Relaxed structures: MgZn2SeTe2

One point defect at a time was put into MgZn2SeTe2: Zn-on-Te antisite (next to 3 Mg and 1 Zn); Zn interstitial; H interstitial. The perfect cell has 24 atoms. Its lattice was held, and the atoms relaxed.

A neutral Zn-on-Te antisite (next to 3 Mg and 1 Zn) in MgZn2SeTe2 (P3m1), 24-atom cell, relaxed in r2SCAN:
{"group": "P3m1", "cell": {"a": 8.578, "c": 10.576}, "sites": [["Mg", "1c", "2/3", "1/3", 0.1762], ["Mg", "3d", 0.1576, 0.3151, 0.1956], ["Se", "1c", "2/3", "1/3", 0.4178], ["Se", "3d", 0.1672, 0.3344, 0.434], ["Te", "1b", "1/3", "2/3", 0.7464], ["Te", "3d", 0.0064, 0.5032, 0.0785], ["Te", "3d", 0.3356, 0.1678, 0.7393], ["Zn", "1a", 0, 0, 0.0406], ["Zn", "1a", 0, 0, 0.8219], ["Zn", "1b", "1/3", "2/3", 0.4979], ["Zn", "3d", 0.3403, 0.1702, 0.493], ["Zn", "3d", 0.5011, 0.0023, 0.8259]]}

A neutral Zn-on-Te antisite (next to 3 Mg and 1 Zn) in MgZn2SeTe2 (P3m1), 24-atom cell, relaxed in PBEsol:
{"group": "P3m1", "cell": {"a": 8.514, "c": 10.532}, "sites": [["Mg", "1c", "2/3", "1/3", 0.1773], ["Mg", "3d", 0.1552, 0.3104, 0.1964], ["Se", "1c", "2/3", "1/3", 0.4198], ["Se", "3d", 0.1668, 0.3337, 0.436], ["Te", "1b", "1/3", "2/3", 0.7459], ["Te", "3d", 0.008, 0.504, 0.0786], ["Te", "3d", 0.3374, 0.1687, 0.7399], ["Zn", "1a", 0, 0, 0.0337], ["Zn", "1a", 0, 0, 0.8134], ["Zn", "1b", "1/3", "2/3", 0.4969], ["Zn", "3d", 0.3397, 0.1699, 0.4923], ["Zn", "3d", 0.5004, 0.0008, 0.8278]]}

A neutral Zn interstitial in MgZn2SeTe2 (P3m1), 24-atom cell, relaxed in r2SCAN:
{"group": "P3m1", "cell": {"a": 8.578, "c": 10.576}, "sites": [["Mg", "1a", 0, 0, 0.1781], ["Mg", "3d", 0.0085, 0.5043, 0.1815], ["Se", "1a", 0, 0, 0.4198], ["Se", "3d", 0.5072, 0.0144, 0.4294], ["Te", "1b", "1/3", "2/3", 0.0527], ["Te", "1c", "2/3", "1/3", 0.7525], ["Te", "3d", 0.1644, 0.3287, 0.738], ["Te", "3d", 0.335, 0.1675, 0.0787], ["Zn", "1b", "1/3", "2/3", 0.3435], ["Zn", "1b", "1/3", "2/3", 0.8073], ["Zn", "1c", "2/3", "1/3", 0.5057], ["Zn", "3d", 0.1634, 0.3268, 0.4911], ["Zn", "3d", 0.3323, 0.1661, 0.8301]]}

A neutral Zn interstitial in MgZn2SeTe2 (P3m1), 24-atom cell, relaxed in PBEsol:
{"group": "P3m1", "cell": {"a": 8.514, "c": 10.532}, "sites": [["Mg", "1a", 0, 0, 0.1799], ["Mg", "3d", 0.0068, 0.5034, 0.1822], ["Se", "1a", 0, 0, 0.4222], ["Se", "3d", 0.5073, 0.0146, 0.4306], ["Te", "1b", "1/3", "2/3", 0.054], ["Te", "1c", "2/3", "1/3", 0.7529], ["Te", "3d", 0.1646, 0.3292, 0.7376], ["Te", "3d", 0.3345, 0.1673, 0.0765], ["Zn", "1b", "1/3", "2/3", 0.3434], ["Zn", "1b", "1/3", "2/3", 0.8082], ["Zn", "1c", "2/3", "1/3", 0.507], ["Zn", "3d", 0.1645, 0.329, 0.4904], ["Zn", "3d", 0.3315, 0.1657, 0.8288]]}

A neutral H interstitial in MgZn2SeTe2 (P3m1), 24-atom cell, spin-polarized, relaxed in r2SCAN:
25
Lattice="8.5778 0 0 -4.2889 7.4286 0 0 0 10.5764" pbc="T T T"
Te -2.334 6.18 0.642
Te 4.277 2.525 0.739
Te 2.095 6.304 0.739
Te 0.143 2.658 0.909
Mg 6.489 1.37 1.905
Mg 4.155 4.974 1.951
Mg 2.369 1.068 2.076
Mg -0.121 5.381 2.076
H -0.313 7.347 2.829
Zn 4.131 0.008 4.538
Se 6.356 1.293 4.463
Se 4.178 4.988 4.519
Se 1.917 1.331 4.576
Se -0.119 4.858 4.576
Zn 8.424 0.068 5.217
Zn 2.018 3.74 5.233
Zn 6.329 3.696 5.217
Te 4.201 0.048 7.62
Te 8.467 0.081 7.857
Te 6.363 3.727 7.857
Te 2.08 3.776 7.869
Zn -2.19 6.263 8.604
Zn 4.205 2.44 8.697
Zn 1.985 6.284 8.697
Zn -0.049 2.547 8.881

A neutral H interstitial in MgZn2SeTe2 (P3m1), 24-atom cell, spin-polarized, relaxed in PBEsol:
25
Lattice="8.514 0 0 -4.257 7.3734 0 0 0 10.5315" pbc="T T T"
Te -2.323 6.13 0.622
Te 4.243 2.492 0.711
Te 2.066 6.262 0.711
Te 0.152 2.644 0.9
Mg 6.446 1.362 1.914
Mg 4.111 4.93 1.948
Mg 2.338 1.064 2.07
Mg -0.123 5.327 2.07
H -0.281 7.31 2.809
Zn 4.103 0.009 4.529
Se 6.308 1.282 4.471
Se 4.147 4.95 4.52
Se 1.906 1.318 4.576
Se -0.119 4.826 4.576
Zn 8.362 0.063 5.205
Zn 2.007 3.715 5.218
Zn 6.279 3.671 5.205
Te 4.17 0.048 7.552
Te 8.405 0.081 7.828
Te 2.059 3.745 7.836
Te 6.316 3.699 7.828
Zn 4.174 2.419 8.643
Zn -2.166 6.221 8.557
Zn 1.969 6.239 8.643
Zn -0.051 2.527 8.843
